Monoclinic KScSiSe2S2 from first principles

KScSiSe2S2 was modelled from KYSiS4 (P21) by replacing 50% of the S by Se in an ordered pattern, then replacing Y by Sc.

We optimised the atoms and lattice with plane-wave HSE06 in VASP, keeping the symmetry. For comparison we relaxed it with r2SCAN (VASP) and the machine-learned potential MACE-MPA-0.

Computing times, on virtual CPUs of a shared Intel Xeon server
Method | k-points | One run
HSE06 (VASP) | 3×3×2 | 10 min on 16 CPUs
r2SCAN (VASP) | 5×4×3 | 5.8 min on 2 CPUs
SCAN+rVV10 (VASP) | 5×4×3 | 4.2 min on 4 CPUs
mBJ (VASP) | 5×4×3 | 18 min on 4 CPUs
HSEsol (VASP) | 3×2×2 | 3.5 min on 16 CPUs
MACE-MPA-0 | n/a | under 1 s on 1 CPU
One run is the wall time to compute the 14-atom cell from scratch, at fixed geometry with those k-points, plus any analysis of its bands, orbitals and charges, which differs between methods. Semilocal runs correct the energies, forces and stresses of HSE06 (VASP) for a coarse k-mesh, and a single run's time leaves them out.

The formation energy's elemental references include the S8 molecule. The HSE06 k-mesh is coarse, which can put its gap about 0.05 eV off.

The crystal is monoclinic (P21). Its primitive cell in extended XYZ format, in Å:
14
Lattice="6.3018 0 -0.1987 0 6.6489 0 -2.8117 0 8.5081" pbc="T T T"
Si 1.351 3.203 1.323
Si 2.139 6.528 6.986
S -2.312 2.81 7.947
S 5.802 6.134 0.362
S 0.668 5.034 6.745
S 2.822 1.709 1.565
Se -0.344 3.213 2.784
Se 3.834 6.537 5.525
Se 2.629 5.064 1.582
Se 0.861 1.739 6.727
K 0.268 6.581 3.653
K 3.222 3.256 4.656
Sc -1.004 0.186 8.071
Sc 4.494 3.511 0.239

Band gap (eV): HSE06 gives 3.00, r2SCAN gives 2.23
Formation energy (eV/atom): HSE06 gives −1.357, r2SCAN gives −1.410, MACE-MPA-0 gives −1.221
Volume per atom (Å³): HSE06 gives 25.20, r2SCAN gives 24.97, MACE-MPA-0 gives 25.88
Bulk modulus (GPa): MACE-MPA-0 gives 23
Harmonic-mean electron mass (m_e): HSE06 gives 1.422
Harmonic-mean hole mass (m_e): HSE06 gives 1.25, r2SCAN gives 1.34

In HSE06 the gap is nearly direct.

At 0 K, MACE-MPA-0 finds no imaginary vibration in a supercell of 56 atoms.